Relaxed structures: ZrTi3O8

One point defect at a time was put into ZrTi3O8: O vacancy (site 1 of 3); O vacancy (site 3 of 3); Ti vacancy (site 1 of 2). The perfect cell has 36 atoms. Its lattice was held, and the atoms relaxed.

A neutral O vacancy (site 1 of 3) in ZrTi3O8 (C222), 36-atom cell, spin-polarized, relaxed in PBE:
35
Lattice="-5.4437 0 5.4515 2.7218 -5.009 5.4515 2.7218 5.009 5.4515" pbc="T T T"
Zr 0.016 -0.01 0.046
Ti -2.706 0.008 2.727
O 1.358 0.579 4.026
Ti 1.25 2.561 4.024
O -1.39 -0.497 4.055
O 2.679 2.859 5.446
O 0 -2.118 5.451
Zr 0 0.038 5.451
O 0 2.195 5.451
Ti 1.316 -2.488 6.817
O 1.39 -0.497 6.848
O 1.399 -4.506 6.933
O -1.358 0.579 6.877
Ti -1.25 2.561 6.879
O -3.898 -0.71 7.005
O -0.102 -2.952 8.127
O 2.678 -2.055 8.174
Ti 2.706 0.008 8.176
Ti -2.722 0.246 8.177
O 2.823 2.057 8.227
O -2.722 2.157 8.177
O 0.043 2.954 8.181
O -1.545 -0.71 9.35
O 1.323 0.503 9.422
O 4.062 -0.452 9.512
Ti 1.406 2.521 9.537
O -1.26 -4.574 9.58
Ti -1.191 -2.601 9.69
O -2.738 -2.911 10.845
O 0.043 -2.15 10.909
Zr -0.016 -0.01 10.857
O 0.016 2.098 10.961
Ti -1.53 2.408 12.115
O -1.462 0.435 12.226
O 1.381 -0.452 12.294

A neutral O vacancy (site 3 of 3) in ZrTi3O8 (C222), 36-atom cell, spin-polarized, relaxed in PBE:
35
Lattice="-5.4437 0 5.4515 2.7218 -5.009 5.4515 2.7218 5.009 5.4515" pbc="T T T"
O -1.387 -0.478 4.027
Ti 1.351 2.52 4.03
O 1.456 0.516 4.075
Zr 0.009 0.018 5.45
O -0.079 2.135 5.425
O 2.703 2.888 5.439
Zr 2.712 -4.991 5.453
O 0.019 -2.121 5.464
O 1.266 -4.493 6.828
Ti 1.371 -2.489 6.873
O -4.057 -0.478 6.876
O 1.395 -0.494 6.882
O -1.372 0.463 6.909
Ti -1.225 2.462 6.977
O -2.758 -2.07 8.137
O -2.758 2.08 8.103
O 2.722 -2.075 8.177
Ti -2.724 -0.002 8.179
Ti 2.722 0.004 8.177
O 2.722 2.099 8.177
O 0.036 2.939 8.217
Ti 0.002 5.007 8.176
O 0.037 -2.929 8.251
O -1.35 -4.546 9.445
Ti -1.497 -2.547 9.378
O -1.348 -0.591 9.533
O 4.048 -0.494 9.472
O 1.426 0.511 9.501
Ti 1.44 2.512 9.552
O -2.643 -2.874 10.929
Zr 0 0.088 10.903
O 0 2.121 10.903
O 1.348 -0.591 12.273
O -1.426 0.511 12.305
Ti -1.44 2.512 12.254

A neutral Ti vacancy (site 1 of 2) in ZrTi3O8 (C222), 36-atom cell, spin-polarized, relaxed in PBE:
35
Lattice="-5.4437 0 5.4515 2.7218 -5.009 5.4515 2.7218 5.009 5.4515" pbc="T T T"
O 1.623 0.385 3.988
O -1.359 -0.382 4.082
Zr 0.238 0.108 5.269
O 0.007 -2.08 5.418
Zr 2.626 4.906 5.423
O 2.749 -2.885 5.563
O -0.014 2.106 5.575
Ti -1.112 2.873 6.673
Ti 1.232 -2.535 6.806
O -4.038 -0.58 6.862
O 1.244 -0.469 6.94
O -1.454 0.084 6.872
O 1.392 -4.483 6.96
O -1.854 1.182 7.541
O 2.473 -1.744 8.045
O 2.575 2.222 8.14
O -0.034 -2.936 8.228
Ti 0.032 -4.883 8.272
Ti -2.826 -0.529 8.284
Ti 2.707 0.184 8.268
O -0.135 3.098 8.305
O -2.821 -2.348 8.384
O 1.237 0.651 9.438
O -1.279 -0.662 9.453
O 3.913 -0.104 9.511
O -1.299 -4.542 9.605
Ti 1.296 2.581 9.557
Ti -1.384 -2.581 9.719
Zr -0.066 0.087 10.909
O -2.713 2.882 10.865
O -0.001 2.199 10.966
O -0.006 -2.077 11.117
O 1.535 -0.248 12.189
O -1.552 0.522 12.218
Ti -1.571 2.485 12.151
